Relaxed structures: LaBrI2

In LaBrI2, every La atom was replaced by Sc or Lu. Each began in the structure of LaBrI2, and the atoms and the lattice relaxed within its symmetry.

LaBrI2 (P21/m), relaxed in r2SCAN+D3(BJ) (our DFT code):
{"group": "P2_1/m", "cell": {"a": 8.188, "b": 4.635, "c": 8.452, "beta": 115.25}, "sites": [["Br", "2e", 0.1792, 0.25, 0.5802], ["I", "2e", 0.1292, 0.75, 0.9081], ["I", "2e", 0.4308, 0.25, 0.2908], ["La", "2e", 0.1622, 0.75, 0.3318]]}

LaBrI2 (P21/m), relaxed in SCAN+rVV10 (VASP):
{"group": "P2_1/m", "cell": {"a": 8.194, "b": 4.64, "c": 8.452, "beta": 115.22}, "sites": [["Br", "2e", 0.1787, 0.25, 0.5798], ["I", "2e", 0.1289, 0.75, 0.908], ["I", "2e", 0.431, 0.25, 0.2908], ["La", "2e", 0.1624, 0.75, 0.332]]}

LaBrI2 (P21/m), relaxed in vdW-DF-cx (SIESTA):
{"group": "P2_1/m", "cell": {"a": 7.995, "b": 4.647, "c": 8.217, "beta": 115.13}, "sites": [["Br", "2e", 0.1838, 0.25, 0.5863], ["I", "2e", 0.135, 0.75, 0.9089], ["I", "2e", 0.4344, 0.25, 0.2847], ["La", "2e", 0.1642, 0.75, 0.3319]]}

ScBrI2 (P21/m), unstable to distortion according to a learned potential, relaxed in PBEsol (our DFT code):
{"group": "P2_1/m", "cell": {"a": 9.377, "b": 3.684, "c": 9.857, "beta": 117.99}, "sites": [["Br", "2e", 0.2051, 0.25, 0.5536], ["I", "2e", 0.0845, 0.75, 0.8517], ["I", "2e", 0.3646, 0.25, 0.2823], ["Sc", "2e", 0.1638, 0.75, 0.3411]]}

ScBrI2 (P21/m), unstable to distortion according to a learned potential, relaxed in r2SCAN+D3(BJ) (our DFT code):
{"group": "P2_1/m", "cell": {"a": 9.135, "b": 3.727, "c": 9.89, "beta": 116.06}, "sites": [["Br", "2e", 0.2006, 0.25, 0.5469], ["I", "2e", 0.0933, 0.75, 0.8513], ["I", "2e", 0.366, 0.25, 0.2743], ["Sc", "2e", 0.1578, 0.75, 0.3351]]}

LuBrI2 (P21/m), relaxed in PBEsol (our DFT code):
{"group": "P2_1/m", "cell": {"a": 8.43, "b": 3.874, "c": 9.723, "beta": 112.1}, "sites": [["Br", "2e", 0.1824, 0.25, 0.5634], ["I", "2e", 0.1294, 0.75, 0.8691], ["I", "2e", 0.3574, 0.25, 0.2837], ["Lu", "2e", 0.1134, 0.75, 0.3347]]}

LuBrI2 (P21/m), relaxed in vdW-DF-cx (SIESTA) (doubtful: it relaxed to a cell whose proportions differ from the given one's by over 8%):
{"group": "P2_1/m", "cell": {"a": 7.773, "b": 3.906, "c": 9.094, "beta": 104.38}, "sites": [["Br", "2e", 0.1886, 0.25, 0.5462], ["I", "2e", 0.1359, 0.75, 0.873], ["I", "2e", 0.3864, 0.25, 0.2366], ["Lu", "2e", 0.1224, 0.75, 0.3091]]}

LuBrI2 (P21/m), held on the lattice of LaBrI2, relaxed in r2SCAN (our DFT code):
{"group": "P2_1/m", "cell": {"a": 8.325, "b": 4.623, "c": 8.611, "beta": 115.59}, "sites": [["Br", "2e", 0.171, 0.25, 0.576], ["I", "2e", 0.1188, 0.75, 0.8965], ["I", "2e", 0.3856, 0.25, 0.2971], ["Lu", "2e", 0.1334, 0.75, 0.3284]]}

LuBrI2 (P21/m), held on the lattice of LaBrI2, relaxed in PBEsol (our DFT code):
{"group": "P2_1/m", "cell": {"a": 8.149, "b": 4.576, "c": 8.355, "beta": 115.91}, "sites": [["Br", "2e", 0.1733, 0.25, 0.5767], ["I", "2e", 0.1097, 0.75, 0.8971], ["I", "2e", 0.4073, 0.25, 0.2992], ["Lu", "2e", 0.1534, 0.75, 0.3369]]}

LuBrI2 (P21/m), held on the lattice of LaBrI2, relaxed in r2SCAN+D3(BJ) (our DFT code):
{"group": "P2_1/m", "cell": {"a": 8.188, "b": 4.635, "c": 8.452, "beta": 115.26}, "sites": [["Br", "2e", 0.1723, 0.25, 0.5756], ["I", "2e", 0.1151, 0.75, 0.8968], ["I", "2e", 0.4017, 0.25, 0.2962], ["Lu", "2e", 0.1455, 0.75, 0.3317]]}

LuBrI2 (P21/m), held on the lattice of LaBrI2, relaxed in SCAN+rVV10 (VASP):
{"group": "P2_1/m", "cell": {"a": 8.194, "b": 4.64, "c": 8.452, "beta": 115.22}, "sites": [["Br", "2e", 0.1708, 0.25, 0.5747], ["I", "2e", 0.1163, 0.75, 0.8985], ["I", "2e", 0.3985, 0.25, 0.2963], ["Lu", "2e", 0.1423, 0.75, 0.329]]}

LuBrI2 (P21/m), held on the lattice of LaBrI2, relaxed in vdW-DF-cx (SIESTA):
{"group": "P2_1/m", "cell": {"a": 7.996, "b": 4.647, "c": 8.217, "beta": 115.13}, "sites": [["Br", "2e", 0.1752, 0.25, 0.5768], ["I", "2e", 0.119, 0.75, 0.9021], ["I", "2e", 0.4191, 0.25, 0.2935], ["Lu", "2e", 0.1572, 0.75, 0.3326]]}
